Orthorhombic BaSrZn3O5 from first principles

This crystal was built from Sr2Cu3O5 (Cmmm) by replacing 50% of the Sr by Ba in an ordered pattern, then replacing Cu by Zn.

The DFT code relaxed the cell in PBEsol, with the DFT code's soft PAW datasets, plane waves to 420 eV, Gaussian smearing of 0.1 eV. A copy was also relaxed with the machine-learned potential SevenNet-0, r2SCAN and the hybrid HSE06.

Computing times, on virtual CPUs of a shared AMD EPYC server
Method | k-points | One run
PBEsol | 9×8×8 | 1.8 min on 1 CPU
r2SCAN | 9×8×8 | 98 s on 1 CPU
HSE06 | 9×8×8 | 64 s on 12 CPUs
SevenNet-0 | n/a | under 1 s on 1 CPU
One run is the wall time to compute the 10-atom cell from scratch, at fixed geometry with those k-points, plus any analysis of its bands, orbitals and charges, which differs between methods.

A machine-learned potential finds that this structure, once disturbed, distorts and gains at least 74 meV per atom. The density of states is a broadened average over interpolated bands, and can be 20% or more from the value at the Fermi level itself.

The crystal is orthorhombic (Amm2). Its primitive cell in fractional coordinates:
a, b, c = 3.55, 4.166, 10.04 Å; α, β, γ = 78.03°, 90°, 90°
O 0.5 0.0051 0.9899
O 0.5 0.7951 0.4098
O 0.5 0.2004 0.5993
O 0.5 0.6007 0.7986
O 0.5 0.3994 0.2012
Zn 0.5 0.5013 0.9973
Zn 0.5 0.6985 0.6031
Zn 0.5 0.2982 0.4037
Ba 0 0.8984 0.2032
Sr 0 0.103 0.794

At 0 K, PBEsol finds it unstable, with imaginary vibration at the zone centre (down to 185i cm⁻¹).

Property | PBEsol | SevenNet-0 | r2SCAN | HSE06
Band gap (eV) | 0.00 | n/a | 0.29 | n/a
Formation energy (eV/atom) | −1.788 | n/a | −1.937 | −1.780
Volume per atom (Å³) | 14.53 | 15.19 | 14.77 | 14.84
Density of states at E_F (states/eV per atom) | 0.10 | n/a | n/a | n/a
Highest phonon at Γ (cm⁻¹) | 605 | 552 | 623 | n/a

It has no band gap in PBEsol, and the states at the Fermi level are mainly O p.